Computed properties of Mo2SeTe3 (Cm)

The starting structure is that of MoTe2 (P6_3/mmc), with 1/4 of the Te replaced by Se in one ordered arrangement.

Structure relaxed by r2SCAN+rVV10 in our DFT code. Also run on that structure: the hybrid HSE06 (our DFT code) and the hybrid HISS (our DFT code). Relaxed separately: rVV10 (our DFT code).

Computing times, on virtual CPUs of a shared AMD EPYC server
Method | k-points | One run
r2SCAN+rVV10 (our DFT code) | 7×4×2 | 88 s on 2 CPUs
r2SCAN+rVV10 (VASP) | 7×4×2 | not given
rVV10 (our DFT code) | 7×4×2 | 2.2 min on 1 CPU
rSCAN (GPAW) | 7×4×2 | not given
v2-sregTM (VASP) | 7×4×2 | not given
HISS (our DFT code) | 5×3×1 | 95 s on 2 CPUs
HSE06 (our DFT code) | 5×3×1 | 88 s on 2 CPUs
One run is the wall time to compute the 12-atom cell from scratch, at fixed geometry with those k-points, plus any analysis of its bands, orbitals and charges, which differs between methods. Semilocal runs correct the energies, forces and stresses of HISS (our DFT code) and HSE06 (our DFT code) for a coarse k-mesh, and a single run's time leaves them out.

Spin-orbit coupling is left out of the properties listed below, though the crystal holds Te. HISS is a doubly range-separated hybrid on PBE, with exact exchange only at middle range. The HSE06 k-mesh is coarse, which can put its gap about 0.05 eV off.

The crystal is monoclinic (Cm). Its primitive cell in POSCAR format:
Mo2SeTe3
1.0
0 3.4804 0
-1.2315 0 5.8986
14.3191 -1.7402 -0.027
Se Mo Te
2 4 6
Direct
0.3165 0.9859 0.6331
0.5666 0.9002 0.1332
0.1235 0.7961 0.2469
0.8735 0.2019 0.747
0.6238 0.2828 0.2475
0.3732 0.7133 0.7465
0.69 0.019 0.3799
0.4395 0.1058 0.879
0.8089 0.4768 0.6179
0.0594 0.3936 0.1188
0.1876 0.5209 0.3751
0.9375 0.6038 0.8751

At 0 K, rVV10 finds no imaginary vibration at the zone centre.

Band gap (eV): r2SCAN+rVV10 gives 0.84, HSE06 gives 1.18, rVV10 gives 0.66, HISS gives 1.23
Formation energy (eV/atom): r2SCAN+rVV10 gives −0.405, rVV10 gives −0.271
Volume per atom (Å³): r2SCAN+rVV10 gives 24.49, rVV10 gives 25.34
Bulk modulus (GPa): rVV10 gives 41
Harmonic-mean electron mass (m_e): r2SCAN+rVV10 gives 0.583, HSE06 gives 0.551, HISS gives 0.531
Harmonic-mean hole mass (m_e): r2SCAN+rVV10 gives 1.36, HSE06 gives 1.23, rVV10 gives 1.41, HISS gives 1.12

In r2SCAN+rVV10 the gap is indirect; the valence edge is mainly Mo d; the conduction edge is mainly Mo d.